Relaxed structures: InSbCl6

One point defect at a time was put into InSbCl6: Cl vacancy; O interstitial. The perfect cell has 24 atoms. Its lattice was held, and the atoms relaxed.

InSbCl6 (P312), relaxed in rVV10:
{"group": "P312", "cell": {"a": 6.651, "c": 5.926}, "sites": [["Cl", "6l", 0.3487, 0.018, 0.2496], ["In", "1f", "2/3", "1/3", 0.5], ["Sb", "1b", 0, 0, 0.5]]}

A neutral Cl vacancy in InSbCl6 (P312), 24-atom cell, spin-polarized, relaxed in r2SCAN+D3(BJ):
23
Lattice="6.219 2.8607 5.7528 -5.5694 6.9955 0.0057 -6.2642 -2.9061 5.6806" pbc="T T T"
In 0.036 0.154 0.113
Sb 0.242 3.113 1.846
Sb -5.756 3.733 1.926
Cl -4.162 5.79 1.936
Cl -1.572 1.346 1.992
Cl -1.052 4.268 3.639
Cl 1.58 2.113 3.933
Cl -7.207 4.695 3.892
Cl -4.458 2.545 3.982
In 0.229 3.263 5.726
Cl 1.783 5.222 5.706
Cl -1.414 1.362 5.755
Cl -7.425 1.623 5.837
In -5.826 3.655 5.791
Cl -4.272 5.64 5.8
Cl -0.912 8.021 5.927
Cl -1.243 4.5 7.328
Cl -7.33 4.858 7.435
Cl 1.542 2.084 7.559
Cl -4.51 2.496 7.572
Sb -0.09 -0.001 7.688
Cl -1.459 1.149 9.603
Cl -4.228 5.945 9.627

A neutral Cl vacancy in InSbCl6 (P312), 24-atom cell, spin-polarized, relaxed in rVV10:
23
Lattice="6.115 2.8928 5.7961 -5.4605 7.0384 0.0063 -6.1606 -2.9385 5.7244" pbc="T T T"
In 0.036 0.134 0.108
Sb 0.228 3.166 1.886
Sb -5.668 3.755 1.934
Cl -1.579 1.318 2.04
Cl -4.024 5.818 1.987
Cl -1.09 4.338 3.698
Cl -7.139 4.783 3.931
Cl 1.625 2.131 3.963
Cl -4.344 2.523 3.994
Cl 1.8 5.303 5.743
Cl -1.418 1.346 5.776
Cl -7.348 1.619 5.839
In 0.246 3.282 5.796
In -5.729 3.685 5.815
Cl -4.133 5.687 5.8
Cl -0.943 8.029 5.907
Cl -1.252 4.499 7.445
Cl -7.249 4.905 7.515
Cl 1.601 2.117 7.648
Cl -4.386 2.521 7.64
Sb -0.065 -0.011 7.745
Cl -1.459 1.209 9.646
Cl -4.088 5.903 9.68

A neutral O interstitial in InSbCl6 (P312), 24-atom cell, relaxed in r2SCAN+D3(BJ):
25
Lattice="6.219 2.8607 5.7528 -5.5694 6.9955 0.0057 -6.2642 -2.9061 5.6806" pbc="T T T"
O -4.937 5.558 1.328
Cl -1.459 1.081 1.804
Cl -3.739 6.064 2.403
Cl -4.497 2.879 3.67
Cl 1.587 2.436 3.79
Cl -1.195 4.495 3.927
Cl -7.193 5.089 3.944
Cl -1.332 1.259 5.534
Cl -1.104 7.894 5.494
Cl -7.478 1.829 5.552
In -5.889 3.756 5.604
In 6.009 2.902 5.656
In 0.127 3.313 5.71
Cl -4.731 -1.025 5.874
Cl 1.665 5.377 5.883
Cl -4.184 5.676 5.919
Cl -4.482 2.406 7.27
Cl 1.62 2.081 7.359
Sb -6.166 0.426 7.534
Cl -1.294 4.197 7.517
Cl -7.158 4.851 7.501
Sb 0.11 6.656 7.525
Sb -0.06 0.037 7.567
Cl -1.505 1.241 9.607
Cl -4.259 6.004 9.586

A neutral O interstitial in InSbCl6 (P312), 24-atom cell, relaxed in rVV10:
25
Lattice="6.115 2.8928 5.7961 -5.4605 7.0384 0.0063 -6.1606 -2.9385 5.7244" pbc="T T T"
O -4.731 5.616 1.296
Cl -1.481 1.1 1.814
Cl -3.796 6.248 2.595
Cl -4.367 2.786 3.735
Cl 1.631 2.389 3.854
Cl -1.207 4.523 3.935
Cl -7.131 5.071 3.929
Cl -1.12 7.913 5.527
Cl -1.379 1.277 5.586
In -5.775 3.756 5.639
Cl -7.433 1.805 5.669
Cl -4.598 -1.023 5.838
In 0.149 3.335 5.755
Cl 1.725 5.413 5.849
Cl -4.047 5.715 5.903
Cl -4.356 2.457 7.387
Cl 1.63 2.143 7.491
Cl -7.084 4.894 7.546
Sb -0.052 0.029 7.616
Sb -6.041 0.41 7.599
Cl -1.294 4.302 7.589
Sb 0.162 6.7 7.556
Cl -1.518 1.263 9.635
Cl -4.139 5.966 9.636
In -0.246 -0.002 11.4
